Relaxed structures: Ga2PAs

A uniaxial stress strained Ga2PAs along [0001]. Positive strain is tensile. Indices refer to the conventional cell of the ordered crystal (R3m). On the cubic axes of the simpler crystal in which P and As aren't told apart, [0001] is of the type <111>. The atoms and the rest of the lattice relaxed, so that the only stress is the imposed one.

Ga2PAs (R3m), -1.5% uniaxial strain along [0001], relaxed in PBE (VASP):
{"group": "R3m", "cell": {"a": 3.988, "c": 19.201}, "sites": [["As", "3a", 0, 0, 0.8748], ["Ga", "3a", 0, 0, 0.003], ["Ga", "3a", 0, 0, 0.4977], ["P", "3a", 0, 0, 0.3745]]}

Ga2PAs (R3m), +1.5% uniaxial strain along [0001], relaxed in PBE (VASP):
{"group": "R3m", "cell": {"a": 3.967, "c": 19.786}, "sites": [["As", "3a", 0, 0, 0.8755], ["Ga", "3a", 0, 0, 0.0023], ["Ga", "3a", 0, 0, 0.497], ["P", "3a", 0, 0, 0.3753]]}

Ga2PAs (R3m), +3% uniaxial strain along [0001], relaxed in PBE (VASP):
{"group": "R3m", "cell": {"a": 3.958, "c": 20.078}, "sites": [["As", "3a", 0, 0, 0.8757], ["Ga", "3a", 0, 0, 0.002], ["Ga", "3a", 0, 0, 0.4967], ["P", "3a", 0, 0, 0.3756]]}

Ga2PAs (R3m), +3% uniaxial strain along [0001], other dimensions held, relaxed in PBE (VASP):
{"group": "R3m", "cell": {"a": 3.977, "c": 20.078}, "sites": [["As", "3a", 0, 0, 0.8756], ["Ga", "3a", 0, 0, 0.0021], ["Ga", "3a", 0, 0, 0.4968], ["P", "3a", 0, 0, 0.3756]]}
